Relaxed structures from a DFT study of P on O's site in Y3Al5O12 (Ia-3d)

They can include metastable forms and reference structures, such as a clean host or a free molecule. Learned potentials proposed many of the starting structures, and made any amorphous part.

A periodic cell (Al40O95PY24, charge +5), relaxed in r2SCAN:
160
Lattice="0 0 -12.0104 0 12.0104 0 12.0104 0 0" pbc="T T T"
Al 6.012 0.001 -12.008
Al 8.998 1.498 -11.979
Al 2.962 4.527 -11.977
Y 8.991 4.514 -11.983
Al 5.994 6.007 -12.008
Y 3.014 7.5 -11.991
Al 8.977 7.491 -12.008
Y 8.97 10.504 -11.985
Al 11.949 12.001 -11.97
Al 3.105 10.55 -11.888
Y 3.056 1.526 -11.841
O 0.651 7.798 -11.68
O 5.391 1.789 -11.62
O 6.594 4.218 -11.627
O 11.39 10.207 -11.633
O 7.775 0.373 -11.398
O 4.181 5.653 -11.402
O 10.23 6.371 -11.44
O 1.81 11.655 -11.432
O 9.635 2.639 -10.789
O 2.378 3.391 -10.766
O 8.393 8.624 -10.794
O 3.631 9.335 -10.795
Al 5.999 3.006 -10.48
Y 11.999 3.009 -10.482
Al 0.019 8.992 -10.516
Y 6.034 8.983 -10.503
O 0.377 5.397 -10.257
O 11.64 0.609 -10.237
O 6.372 6.606 -10.225
O 5.596 11.402 -10.24
O 3.37 1.218 -9.581
O 8.65 4.793 -9.613
O 2.631 7.216 -9.626
O 9.357 10.795 -9.643
O 7.224 2.396 -9.374
O 4.767 3.594 -9.351
O 10.808 8.39 -9.388
O 1.233 9.617 -9.399
Al 10.478 0.004 -9.064
Y 1.496 11.981 -9.051
Al 2.986 3.021 -8.982
Al 9.011 3.002 -9.008
Al 1.497 6.005 -9.03
Y 4.516 6.013 -9.019
Al 7.51 6.009 -9.004
Y 10.504 6.011 -9.029
Al 3.005 8.993 -9
Al 9.009 9.009 -9.011
Al 4.514 12.003 -8.987
Y 7.496 12.008 -9.021
O 1.224 2.368 -8.625
O 10.816 3.597 -8.599
O 4.783 8.402 -8.636
O 7.227 9.62 -8.643
O 9.386 1.214 -8.39
O 2.618 4.794 -8.384
O 8.652 7.218 -8.391
O 3.36 10.803 -8.396
O 11.627 11.39 -7.878
O 5.636 0.617 -7.782
O 6.374 5.394 -7.789
O 0.367 6.603 -7.807
Al 0.041 2.99 -7.49
Y 6.022 3.022 -7.508
Al 6.011 9.012 -7.52
Y 12.005 8.986 -7.535
O 3.559 2.662 -7.152
O 8.379 3.367 -7.238
O 2.371 8.648 -7.231
O 9.647 9.393 -7.225
O 1.748 0.371 -6.551
O 10.241 5.612 -6.556
O 4.202 6.361 -6.639
O 7.824 11.644 -6.602
O 6.608 7.795 -6.388
O 5.411 10.227 -6.382
O 11.46 1.795 -6.269
O 0.656 4.213 -6.335
Al 11.95 11.96 -6.222
Al 3.069 1.407 -6.08
Al 8.922 4.544 -6.061
Y 3.016 4.577 -6.08
Al 3.004 7.511 -6.057
Y 8.947 1.499 -6.03
Al 6.001 6.024 -6.013
Al 0.014 6.071 -6.045
Y 9.003 7.52 -6.019
Y 3.024 10.476 -6.033
Al 9.049 10.518 -6.005
Al 6.037 11.993 -6.03
O 6.61 1.792 -5.623
O 5.357 4.228 -5.605
O 11.436 7.816 -5.632
O 0.573 10.305 -5.619
O 4.257 0.34 -5.4
O 7.754 5.658 -5.402
O 1.782 6.41 -5.405
O 10.294 11.683 -5.377
O 9.462 3.409 -4.803
O 3.642 8.598 -4.838
O 8.416 9.394 -4.801
O 2.469 2.292 -4.558
Y 11.579 3.318 -4.598
Al 6.031 3.024 -4.506
Y 6.065 9.002 -4.537
Al 11.993 9.062 -4.512
O 11.656 5.456 -4.174
O 5.621 6.636 -4.219
O 6.416 11.405 -4.226
O 2.717 10.73 -3.666
O 8.644 1.215 -3.608
O 3.293 4.904 -3.604
O 9.358 7.224 -3.619
P 1.489 1.587 -3.483
O 10.76 9.619 -3.385
O 4.799 2.433 -3.335
O 7.203 3.608 -3.339
O 1.219 8.501 -3.342
Y 1.47 6.268 -3.054
Al 3.126 8.973 -3.113
Y 4.622 11.973 -3.084
Al 7.528 0.004 -2.996
Al 8.933 2.99 -2.972
Y 7.492 6.005 -3.006
Al 10.464 6.034 -2.974
Al 4.513 6.095 -2.984
Al 8.979 8.998 -3.021
Y 10.457 11.954 -2.984
Al 3.329 3.318 -2.897
O 10.771 2.376 -2.692
O 1.285 3.054 -2.729
O 4.829 9.618 -2.662
O 7.227 8.398 -2.643
O 2.46 0.925 -2.41
O 9.384 4.768 -2.411
O 3.372 7.304 -2.371
O 8.652 10.801 -2.391
Al 1.874 11.147 -2.222
O 6.381 0.616 -1.8
O 5.581 5.378 -1.789
O 11.629 6.64 -1.8
O 0.246 11.349 -1.792
Y 11.814 8.936 -1.465
Al 6.024 9.001 -1.506
Al 11.894 2.882 -1.446
Y 6.095 2.983 -1.441
O 2.389 9.689 -1.289
O 8.404 2.63 -1.195
O 3.572 3.349 -1.163
O 9.574 8.629 -1.221
O 1.779 5.608 -0.711
O 4.197 11.693 -0.66
O 10.207 0.381 -0.61
O 7.772 6.358 -0.62
O 0.605 1.736 -0.362
O 11.434 4.203 -0.425
O 5.385 7.788 -0.389
O 6.596 10.229 -0.374
Al 0.006 5.992 -0.018

A periodic cell (Al40O95PY24, charge +4, atomic moments summing to 0.6 μB), relaxed in r2SCAN:
160
Lattice="0 0 -12.0104 0 12.0104 0 12.0104 0 0" pbc="T T T"
Al 11.953 0.016 -11.987
Al 8.998 1.512 -11.996
Al 2.966 4.529 -11.966
Y 9.006 4.512 -11.994
Al 5.999 6.006 -12.006
Al 12.005 5.991 -12.002
Y 3.005 7.499 -11.994
Al 8.98 7.497 -12.002
Y 8.979 10.51 -11.991
Al 3.106 10.544 -11.864
Y 3.03 1.548 -11.835
O 0.632 7.8 -11.66
O 5.38 1.786 -11.629
O 6.59 4.214 -11.632
O 11.392 10.221 -11.637
O 7.777 0.379 -11.41
O 4.195 5.652 -11.398
O 10.222 6.381 -11.415
O 1.807 11.657 -11.444
O 9.621 2.636 -10.784
O 8.386 8.638 -10.796
O 3.644 9.337 -10.777
O 2.378 3.403 -10.749
Al 6.002 3.002 -10.486
Y 11.985 3.013 -10.491
Al 0.011 9.007 -10.514
Y 6.03 8.987 -10.501
O 5.582 11.418 -10.261
O 11.643 0.619 -10.244
O 0.363 5.4 -10.227
O 6.375 6.608 -10.223
O 3.36 1.22 -9.582
O 8.646 4.792 -9.601
O 2.633 7.218 -9.619
O 9.352 10.807 -9.646
O 7.224 2.397 -9.369
O 4.774 3.596 -9.357
O 10.802 8.408 -9.383
O 1.235 9.622 -9.398
Al 10.476 0.014 -9.069
Y 7.496 0.013 -9.02
Al 2.983 3.034 -8.98
Al 9.013 3.005 -8.998
Al 1.495 6.011 -9.016
Y 4.516 6.01 -9.012
Al 7.509 6.011 -9
Y 10.501 6.011 -9.008
Al 3.009 8.99 -8.992
Al 9.006 9.018 -9.009
Y 1.491 11.981 -9.046
Al 4.508 12.005 -8.994
O 1.22 2.381 -8.614
O 10.806 3.588 -8.588
O 4.79 8.398 -8.627
O 7.22 9.636 -8.64
O 9.387 1.217 -8.382
O 2.623 4.803 -8.378
O 8.64 7.233 -8.397
O 3.369 10.795 -8.401
O 11.613 11.387 -7.881
O 5.63 0.612 -7.785
O 6.375 5.397 -7.785
O 0.37 6.622 -7.796
Al 0.032 2.995 -7.469
Y 6.029 3.029 -7.501
Al 6.012 9.016 -7.51
Y 12.004 8.986 -7.529
O 3.579 2.675 -7.176
O 8.386 3.367 -7.213
O 2.376 8.644 -7.226
O 9.634 9.403 -7.224
O 1.765 0.344 -6.654
O 10.228 5.64 -6.588
O 4.203 6.362 -6.632
O 7.825 11.661 -6.591
O 6.611 7.797 -6.381
O 5.409 10.231 -6.373
O 0.64 4.231 -6.338
O 11.501 1.781 -6.241
Al 11.955 11.951 -6.223
Al 3.057 1.409 -6.144
Y 3.017 4.573 -6.056
Y 8.971 1.517 -5.997
Al 8.96 4.539 -6.03
Al 6.007 6.019 -6.007
Al 0.002 6.069 -6.028
Al 2.996 7.5 -6.045
Y 9.002 7.524 -6.012
Y 3.018 10.468 -6.023
Al 9.045 10.527 -5.998
Al 6.036 12 -6.029
O 6.577 1.79 -5.61
O 5.359 4.231 -5.62
O 11.429 7.833 -5.638
O 0.591 10.299 -5.617
O 4.224 0.346 -5.413
O 7.768 5.653 -5.393
O 1.782 6.396 -5.396
O 10.298 11.678 -5.376
O 9.537 3.411 -4.784
O 3.638 8.597 -4.838
O 8.411 9.405 -4.794
O 2.299 2.293 -4.681
Al 5.958 3.014 -4.493
Y 11.736 3.302 -4.495
Y 6.054 9.002 -4.521
Al 0 9.051 -4.498
O 11.615 5.495 -4.21
O 5.628 6.633 -4.217
O 6.4 11.413 -4.222
P 1.463 1.135 -3.869
O 8.653 1.217 -3.61
O 3.349 4.855 -3.64
O 9.353 7.238 -3.613
O 2.734 10.697 -3.596
O 4.674 2.432 -3.355
O 7.174 3.583 -3.352
O 10.772 9.625 -3.378
O 1.219 8.455 -3.334
Al 3.101 8.923 -3.108
Y 4.601 12.007 -3.1
Al 7.524 0.013 -2.998
Al 8.954 2.998 -2.975
Y 7.492 6.008 -3.002
Al 10.459 6.041 -2.98
Y 1.467 6.099 -3.005
Al 4.511 6.055 -2.999
Al 8.986 9.01 -3.017
Y 10.478 11.985 -2.965
Al 3.08 3.262 -2.884
O 1.24 3.589 -2.679
O 4.815 9.584 -2.654
O 10.791 2.384 -2.646
O 7.232 8.409 -2.634
O 2.373 0.982 -2.538
O 9.368 4.78 -2.41
O 3.358 7.251 -2.373
O 8.655 10.817 -2.388
Al 1.931 11.16 -2.13
O 6.362 0.625 -1.811
O 5.594 5.383 -1.786
O 11.618 6.615 -1.782
O 0.276 11.354 -1.789
Al 0.012 2.979 -1.503
Y 6.029 3.01 -1.466
Y 11.843 8.919 -1.472
Al 6.016 8.997 -1.502
O 8.386 2.637 -1.204
O 3.551 3.345 -1.16
O 9.581 8.634 -1.215
O 2.375 9.646 -1.236
O 4.129 11.705 -0.716
O 10.209 0.383 -0.608
O 1.782 5.643 -0.633
O 7.776 6.363 -0.612
O 0.639 1.77 -0.382
O 11.42 4.205 -0.384
O 5.388 7.788 -0.376
O 6.573 10.242 -0.379
Al 6.018 0.018 -0.013

A periodic cell (Al20O47PY12, charge +3), relaxed in r2SCAN:
80
Lattice="6.0052 6.0052 -6.0052 6.0052 6.0052 6.0052 6.0052 -6.0052 -6.0052" pbc="T T T"
O 11.63 0.632 -10.233
Al 10.479 0.039 -9.058
Al 9.124 2.913 -9.081
Al 9.03 -2.791 -8.918
O 13.254 2.41 -8.624
O 9.373 1.233 -8.351
Al 12.067 2.988 -7.463
O 8.349 3.667 -7.261
O 7.826 -0.32 -6.592
O 6.631 -4.22 -6.38
O 12.608 4.27 -6.359
O 11.517 1.78 -6.241
Al 9.027 -1.448 -5.967
Al 6.027 -0.011 -6.014
Y 8.987 1.527 -5.976
Y 14.993 4.566 -6.035
Al 9.053 4.586 -5.895
O 6.611 1.812 -5.624
O 10.289 -0.307 -5.375
O 7.78 5.684 -5.427
O 13.781 6.411 -5.401
O 8.407 -2.563 -4.756
O 9.578 3.387 -4.782
O 14.267 2.397 -4.701
Y 6.026 -2.986 -4.498
Al 5.968 3.02 -4.491
Y 11.821 3.26 -4.45
O 6.392 -0.585 -4.219
O 11.58 5.508 -4.244
O 15.334 4.842 -3.666
O 8.65 1.233 -3.619
O 9.357 7.254 -3.595
O 4.684 2.435 -3.363
O 7.193 3.604 -3.369
O 13.237 8.458 -3.329
Y 4.581 0.044 -3.105
Al 8.987 -2.961 -2.989
Al 7.524 0.025 -3.004
Y 10.517 0.04 -2.978
Al 8.97 3.011 -2.96
Y 7.492 5.998 -3.034
Al 10.475 6.044 -2.974
Y 13.468 6.092 -3.008
O 4.834 -2.477 -2.588
O 10.744 2.435 -2.594
O 13.235 3.692 -2.623
O 8.664 -1.167 -2.372
O 9.365 4.801 -2.419
O 5.571 5.372 -1.858
O 6.369 0.647 -1.814
O 11.624 6.628 -1.774
Y 6.016 3.002 -1.491
Al 12.018 3.003 -1.494
Y 11.875 8.946 -1.468
O 8.358 2.659 -1.2
O 3.567 3.372 -1.182
O 9.56 8.669 -1.165
O 4.144 -0.281 -0.688
O 7.774 6.34 -0.736
O 10.198 0.368 -0.624
O 11.423 4.23 -0.361
Al 5.985 5.958 -0.199
Al 8.993 7.428 -0.083
Al 11.96 0.031 0.025
Al 6.013 0.077 -0.032
Al 8.995 1.511 -0.029
Y 9.014 4.494 0.021
Y 3.015 1.572 0.145
O 5.406 1.836 0.373
O 6.587 4.282 0.383
O 11.358 10.236 0.388
O 10.229 6.382 0.582
O 9.661 2.58 1.187
Al 6.011 3.047 1.522
P 7.378 7.127 2.098
O 8.823 4.659 2.408
O 4.768 3.616 2.646
O 8.388 7.017 3.47
Al 7.926 5.194 3.787
O 6.282 5.349 4.221

A periodic cell (Al20O47PY12, charge +3), relaxed in r2SCAN:
80
Lattice="6.0052 6.0052 -6.0052 6.0052 6.0052 6.0052 6.0052 -6.0052 -6.0052" pbc="T T T"
O 11.674 0.617 -10.282
Al 10.511 0.012 -9.11
O 9.431 1.219 -8.406
O 13.055 2.21 -8.353
Al 11.919 3.317 -7.51
O 8.421 3.355 -7.235
Al 12.409 0.855 -6.952
O 7.865 -0.368 -6.52
O 6.626 -4.243 -6.375
O 11.292 2.096 -6.373
O 12.637 4.359 -6.335
Al 6.06 -0.015 -5.951
Y 8.991 1.523 -5.984
Al 9.029 4.483 -6.038
Al 17.994 5.998 -5.999
Al 8.982 -1.564 -5.906
Y 14.973 4.502 -5.926
O 6.644 1.779 -5.594
O 7.797 5.6 -5.471
O 13.776 6.421 -5.337
O 10.278 -0.456 -5.172
O 14.3 2.551 -4.789
O 9.572 3.385 -4.761
O 8.365 -2.703 -4.697
Y 5.999 -3.053 -4.492
Al 5.984 2.972 -4.48
Y 11.908 3.263 -4.459
O 6.383 -0.636 -4.195
O 11.634 5.479 -4.188
O 8.649 1.176 -3.574
O 15.37 4.773 -3.609
O 9.344 7.182 -3.551
O 4.742 2.411 -3.347
O 7.217 3.534 -3.347
Y 7.606 5.764 -3.27
O 13.224 8.361 -3.315
Y 4.469 0.037 -3.038
Al 7.471 0.001 -2.986
Al 9.013 2.929 -2.982
Al 14.959 2.999 -2.99
Al 10.52 6.009 -2.924
Y 13.538 6.023 -2.941
Al 9.003 8.947 -2.917
Y 10.381 -0.064 -2.766
O 4.754 -2.273 -2.707
O 10.867 2.269 -2.669
O 13.206 3.655 -2.626
O 2.532 1.202 -2.415
O 9.469 4.684 -2.424
O 8.536 -1.278 -2.347
O 5.741 5.512 -1.928
O 6.347 0.661 -1.793
O 11.659 6.592 -1.718
Y 5.971 2.992 -1.503
Al 12.034 2.958 -1.503
Y 12.018 8.987 -1.43
O 8.392 2.644 -1.182
O 3.594 3.379 -1.168
O 9.654 8.685 -1.158
O 8.084 6.365 -0.794
O 4.231 -0.385 -0.613
O 10.18 0.352 -0.553
O 11.442 4.182 -0.355
Y 9.175 4.493 -0.058
Al 6.01 0.078 0.011
Y 2.985 1.474 -0.01
Al 8.978 1.511 0.042
Al 9.129 7.52 0.035
O 5.356 1.788 0.365
O 11.407 10.217 0.422
O 6.483 4.162 0.533
O 10.295 6.377 0.665
P 5.939 5.637 0.914
O 9.628 2.637 1.224
Al 5.934 2.83 1.624
O 8.583 4.782 2.338
O 4.758 3.55 2.702
Al 9.003 2.998 2.985
Al 7.484 5.889 3.097
O 6.319 5.374 4.265

A periodic cell (Al20O47PY12, charge +3), relaxed in r2SCAN:
80
Lattice="6.0052 6.0052 -6.0052 6.0052 6.0052 6.0052 6.0052 -6.0052 -6.0052" pbc="T T T"
O 11.679 0.615 -10.302
Al 10.496 -0.033 -9.214
Al 9.095 2.962 -8.933
O 13.24 2.326 -8.558
O 9.559 1.115 -8.225
Al 12.053 3.106 -7.506
O 8.415 3.372 -7.18
O 7.693 -0.33 -6.631
Al 11.096 0.345 -6.61
O 6.653 -4.237 -6.399
O 12.661 4.307 -6.384
O 11.264 2.047 -6.334
Al 8.828 -1.511 -6.005
Al 5.991 -0.005 -5.987
Al 9.048 4.534 -6.005
Y 14.978 4.508 -6.003
Y 8.703 1.617 -5.79
O 6.525 1.819 -5.584
O 9.947 -0.272 -5.417
O 7.803 5.646 -5.438
O 13.798 6.403 -5.374
O 8.368 -2.661 -4.759
O 14.335 2.596 -4.769
O 9.572 3.456 -4.707
Y 6.055 -3.043 -4.489
Al 5.96 3.065 -4.473
Y 11.926 3.258 -4.499
O 6.419 -0.608 -4.208
O 11.649 5.473 -4.197
O 15.331 4.786 -3.688
O 9.375 7.215 -3.619
O 8.617 1.25 -3.528
O 7.214 3.617 -3.352
O 4.764 2.446 -3.342
O 13.287 8.348 -3.28
Y 7.542 5.948 -3.143
Y 4.558 0.003 -2.986
Al 7.501 0.002 -2.971
Y 10.437 -0.027 -2.951
Al 14.977 3.01 -2.999
Al 10.507 6.037 -2.965
Al 9.005 8.973 -2.984
Al 9.01 3.02 -2.948
Y 13.518 6.023 -2.931
O 4.848 -2.379 -2.65
O 10.862 2.322 -2.691
O 13.21 3.648 -2.641
O 8.641 -1.227 -2.395
O 2.637 1.208 -2.404
O 9.401 4.804 -2.337
O 5.616 5.366 -1.946
O 6.389 0.662 -1.778
O 11.608 6.645 -1.75
Y 6.002 2.996 -1.506
Al 12.046 2.954 -1.519
Y 11.984 9.01 -1.469
O 8.439 2.657 -1.178
O 3.562 3.428 -1.205
O 9.617 8.614 -1.184
O 4.259 -0.347 -0.592
O 10.214 0.358 -0.646
O 11.453 4.171 -0.365
O 7.917 6.252 -0.293
Al 12.023 0.018 -0.052
Al 6.038 0.068 -0.001
Y 3.026 1.518 -0.01
Al 9.014 1.48 0.01
Y 9.28 4.393 0.018
Al 9.129 7.529 0.105
O 5.438 1.842 0.364
O 11.405 10.26 0.363
O 6.802 4.19 0.553
O 10.294 6.357 0.674
P 6.739 5.821 0.77
O 9.662 2.535 1.274
Al 6.053 2.904 1.597
O 8.758 4.712 2.446
O 4.809 3.606 2.631
Al 7.638 5.89 3.076
O 6.353 5.421 4.148

A periodic cell (Al20O47PY12, charge +5), relaxed in r2SCAN:
80
Lattice="6.0052 6.0052 -6.0052 6.0052 6.0052 6.0052 6.0052 -6.0052 -6.0052" pbc="T T T"
O 11.605 0.61 -10.297
Al 10.488 -0.001 -9.096
Al 8.99 -2.98 -8.959
Al 9.07 2.882 -9.022
Al 14.948 2.988 -8.995
O 13.182 2.334 -8.627
O 9.442 1.221 -8.335
Al 12.004 3.121 -7.56
O 8.457 3.772 -7.389
O 7.798 -0.313 -6.602
O 6.573 -4.25 -6.369
Al 11.658 0.255 -6.417
O 11.373 1.954 -6.362
O 12.642 4.284 -6.404
Al 8.989 -1.46 -6.01
Al 6.036 0.015 -6.01
Y 8.883 1.563 -5.961
Y 14.96 4.527 -5.993
Al 9.205 4.552 -5.943
O 6.608 1.834 -5.659
O 7.831 5.657 -5.709
O 10.254 -0.28 -5.476
O 13.773 6.412 -5.347
O 8.389 -2.585 -4.79
O 9.613 3.383 -4.771
O 14.334 2.617 -4.687
Y 6.052 -2.984 -4.531
Al 5.965 3.024 -4.515
Y 12.004 3.223 -4.487
O 6.382 -0.583 -4.245
O 11.63 5.438 -4.21
O 8.643 1.208 -3.654
O 9.34 7.2 -3.66
O 15.354 4.798 -3.609
O 4.77 2.398 -3.363
O 7.222 3.621 -3.433
Y 7.505 5.936 -3.33
O 13.252 8.397 -3.248
Al 7.52 -0.005 -3.026
Y 10.465 -0.028 -2.986
Y 4.577 0.091 -3.027
Al 8.992 2.959 -3.029
Al 10.496 6.038 -2.996
Y 13.509 5.999 -2.948
O 4.752 -2.323 -2.706
O 10.836 2.35 -2.703
O 13.24 3.624 -2.605
O 8.637 -1.225 -2.402
O 9.338 4.821 -2.42
O 2.663 1.101 -2.19
O 5.732 5.426 -1.915
Al 1.872 -0.452 -1.84
O 6.409 0.664 -1.825
O 11.603 6.618 -1.766
Al 12.046 2.932 -1.531
Y 6.025 2.982 -1.545
Y 11.824 8.967 -1.464
O 8.384 2.658 -1.25
O 3.658 3.44 -1.209
O 9.494 8.56 -1.177
O 4.318 -0.323 -0.609
O 10.124 0.4 -0.64
O 11.466 4.207 -0.423
Y 9.304 4.434 -0.22
Al 6.058 0.05 -0.026
Al 11.828 0.042 -0.032
Al 8.938 1.524 0
Y 3.109 1.609 0.029
O 7.595 6.268 0.069
Al 9.017 7.538 0.157
O 5.452 1.825 0.332
O 11.326 10.236 0.387
O 10.218 6.349 0.606
O 6.702 4.195 0.651
O 9.561 2.698 1.196
P 7.097 5.507 1.483
Al 5.981 2.833 1.624
O 8.351 5.022 2.297
O 4.739 3.536 2.633
O 6.184 5.341 4.243

A periodic cell (Al20O47PY12, charge +5), relaxed in HSE06:
80
Lattice="6.0052 6.0052 -6.0052 6.0052 6.0052 6.0052 6.0052 -6.0052 -6.0052" pbc="T T T"
O 11.613 0.638 -10.247
Al 10.468 0.101 -9.061
O 13.224 2.372 -8.652
O 9.372 1.308 -8.377
Al 12.052 2.991 -7.51
O 8.355 3.71 -7.337
O 7.815 -0.371 -6.705
O 6.584 -4.262 -6.382
O 12.638 4.223 -6.353
O 11.437 1.8 -6.295
Al 11.921 -0.048 -6.245
Y 14.97 4.582 -6.068
Al 9.004 -1.464 -5.981
Y 8.946 1.496 -6.013
Al 17.939 6.012 -5.978
Al 9.001 4.595 -5.938
O 6.643 1.813 -5.675
O 10.247 -0.304 -5.39
O 7.755 5.686 -5.426
O 13.766 6.424 -5.411
O 8.388 -2.596 -4.787
O 9.491 3.374 -4.824
Y 11.625 3.289 -4.601
Y 6.044 -2.999 -4.524
Al 6.035 3.014 -4.518
O 6.399 -0.598 -4.267
O 11.628 5.436 -4.189
O 8.63 1.215 -3.633
O 15.263 4.906 -3.633
O 9.346 7.226 -3.599
P 13.502 1.576 -3.465
O 7.207 3.615 -3.366
O 4.802 2.427 -3.346
O 13.215 8.521 -3.34
Al 3.128 -3.027 -3.118
Y 4.598 -0.034 -3.113
Y 7.473 5.986 -3.055
Y 13.46 6.294 -3.082
Al 8.951 -2.99 -3.005
Al 7.505 0.01 -3.029
Y 10.448 -0.042 -3.007
Al 8.93 2.986 -2.984
Al 10.467 6.023 -2.972
Al 3.332 3.325 -2.911
O 10.757 2.38 -2.706
O 13.301 3.036 -2.725
O 4.839 -2.391 -2.64
O 8.626 -1.194 -2.386
O 2.458 0.902 -2.404
O 9.355 4.785 -2.418
O 5.551 5.373 -1.89
O 6.36 0.611 -1.824
O 11.622 6.66 -1.809
Al 11.884 2.885 -1.466
Y 6.082 2.961 -1.474
Y 11.805 8.955 -1.466
O 8.372 2.647 -1.217
O 3.603 3.369 -1.177
O 9.519 8.668 -1.152
O 4.208 -0.325 -0.591
O 10.171 0.362 -0.644
O 7.725 6.357 -0.582
O 11.441 4.21 -0.446
Al 12.039 5.98 -0.056
Al 9.027 7.401 -0.082
Al 6.008 0.067 -0.044
Al 8.992 1.512 -0.031
Y 9.007 4.486 -0.022
Y 3.041 1.541 0.143
O 5.411 1.818 0.39
O 6.539 4.301 0.379
O 11.325 10.216 0.402
O 10.256 6.341 0.549
O 9.662 2.606 1.16
O 8.459 8.276 1.448
Al 5.965 3.07 1.513
O 8.733 4.727 2.301
O 4.719 3.607 2.639
Al 7.818 5.131 3.696
O 6.214 5.329 4.202

A periodic cell (Al20O47PY12, charge +4, net moment 1 μB), relaxed in HSE06:
80
Lattice="6.0052 6.0052 -6.0052 6.0052 6.0052 6.0052 6.0052 -6.0052 -6.0052" pbc="T T T"
O 11.639 0.646 -10.241
Al 10.483 0.071 -9.068
Al 9.091 -2.721 -8.887
O 13.241 2.397 -8.62
O 9.371 1.254 -8.359
Al 12.054 2.991 -7.47
O 8.356 3.656 -7.236
O 7.825 -0.324 -6.612
O 6.643 -4.217 -6.385
O 12.614 4.262 -6.353
Al 11.944 -0.049 -6.225
O 11.499 1.79 -6.238
Al 9.014 -1.445 -5.953
Al 6.032 -0.015 -6.022
Y 8.974 1.524 -5.971
Y 15.001 4.586 -6.043
Al 9.057 4.584 -5.87
O 6.606 1.812 -5.631
O 10.274 -0.301 -5.373
O 7.784 5.688 -5.429
O 13.78 6.414 -5.403
O 8.397 -2.567 -4.75
O 9.583 3.383 -4.769
O 14.299 2.304 -4.677
Y 6.033 -2.992 -4.506
Al 5.967 3.022 -4.495
Y 11.792 3.293 -4.481
O 6.389 -0.588 -4.224
O 11.572 5.497 -4.247
O 15.333 4.872 -3.669
O 8.654 1.224 -3.616
O 9.345 7.247 -3.585
O 7.192 3.602 -3.367
O 4.688 2.446 -3.349
O 13.231 8.466 -3.322
Al 3.111 -3.074 -3.091
Y 4.594 0.013 -3.1
Al 8.971 -2.96 -2.987
Al 7.517 0.027 -3.008
Y 10.487 -0.004 -2.975
Al 8.968 2.994 -2.963
Y 7.484 5.992 -3.036
Al 10.471 6.041 -2.972
Y 13.472 6.125 -3.02
O 13.254 3.615 -2.678
O 4.831 -2.446 -2.607
O 10.797 2.392 -2.642
O 8.652 -1.165 -2.367
O 9.364 4.795 -2.41
O 5.57 5.38 -1.874
O 6.361 0.644 -1.817
O 11.622 6.634 -1.784
Y 6.025 2.993 -1.487
Al 12.032 2.993 -1.506
Y 11.868 8.95 -1.467
O 8.368 2.656 -1.206
O 3.576 3.38 -1.158
O 9.562 8.686 -1.165
O 4.125 -0.286 -0.694
O 7.757 6.339 -0.657
O 10.193 0.374 -0.627
O 11.432 4.221 -0.383
Al 9.033 7.413 -0.135
Al 11.958 0.037 0.021
Al 6.018 0.084 -0.039
Al 8.994 1.517 -0.024
Y 9.023 4.481 -0.002
Y 3.028 1.574 0.167
O 5.406 1.835 0.381
O 6.569 4.294 0.387
O 11.351 10.238 0.386
O 10.226 6.362 0.579
O 9.652 2.606 1.179
Al 6.003 3.056 1.529
P 7.485 7.139 2.141
O 8.76 4.702 2.418
O 4.755 3.618 2.651
O 8.385 7.005 3.467
Al 7.926 5.168 3.859
O 6.274 5.355 4.214

A periodic cell (Al20O47PY12, charge +3), relaxed in HSE06:
80
Lattice="6.0052 6.0052 -6.0052 6.0052 6.0052 6.0052 6.0052 -6.0052 -6.0052" pbc="T T T"
O 11.612 0.614 -10.248
Al 10.492 -0.09 -9.066
Al 9.055 2.796 -8.962
Al 14.976 3.019 -8.982
O 13.189 2.419 -8.671
O 9.384 1.106 -8.408
Al 11.997 3.013 -7.525
O 8.434 3.382 -7.288
O 7.807 -0.377 -6.59
O 11.411 1.806 -6.358
O 12.683 4.197 -6.374
Al 9 4.523 -6.061
Al 6.028 0.001 -6.013
Y 8.983 1.5 -5.989
Y 15.006 4.555 -6.034
Al 9.026 -1.463 -5.93
Al 17.866 5.901 -5.904
O 6.63 1.795 -5.655
O 7.79 5.719 -5.544
O 10.272 -0.319 -5.351
O 13.791 6.368 -5.364
O 8.385 -2.637 -4.774
O 9.549 3.385 -4.822
Y 11.806 3.208 -4.558
Y 6.004 -2.98 -4.52
Al 5.979 2.951 -4.498
O 6.339 -0.622 -4.215
O 11.635 5.409 -4.212
O 15.337 4.688 -3.652
O 8.625 1.189 -3.639
O 9.371 7.22 -3.533
O 4.738 2.378 -3.376
O 7.202 3.591 -3.394
O 13.27 8.448 -3.361
Y 7.505 5.963 -3.068
Y 10.45 -0.067 -3.011
Y 4.462 0.026 -3.018
Al 7.478 -0.002 -3.019
Al 8.965 2.964 -3.035
Al 10.514 6.004 -2.976
Y 13.5 5.979 -2.994
Al 3.076 3.045 -2.772
O 4.734 -2.391 -2.67
O 10.789 2.344 -2.728
O 13.233 3.564 -2.685
O 8.641 -1.194 -2.401
O 9.408 4.74 -2.449
O 2.869 1.308 -2.027
O 5.634 5.365 -1.87
O 6.356 0.608 -1.805
O 11.673 6.612 -1.807
Al 11.937 3.06 -1.587
Y 6.053 2.972 -1.511
Y 12.023 9.012 -1.501
O 8.413 2.608 -1.238
O 9.564 8.696 -1.166
O 3.718 3.464 -1.107
O 7.831 6.305 -0.817
O 4.291 -0.419 -0.563
O 10.156 0.364 -0.551
O 12.572 1.716 -0.6
O 11.409 4.189 -0.388
Al 5.982 5.965 -0.175
Al 9.044 7.393 -0.161
Y 9.034 4.489 -0.121
Al 6.048 0.003 -0.027
Al 8.963 1.523 0.034
Y 3.279 1.549 0.201
O 6.608 4.21 0.3
O 5.484 1.783 0.401
O 11.334 10.178 0.431
O 10.276 6.355 0.501
O 9.553 2.706 1.237
O 8.113 7.966 1.316
Al 6.061 3.047 1.507
P 7.29 6.583 1.828
O 8.377 5.424 2.041
O 4.791 3.593 2.626
Al 7.28 6.683 4.111
O 6.227 5.33 4.328
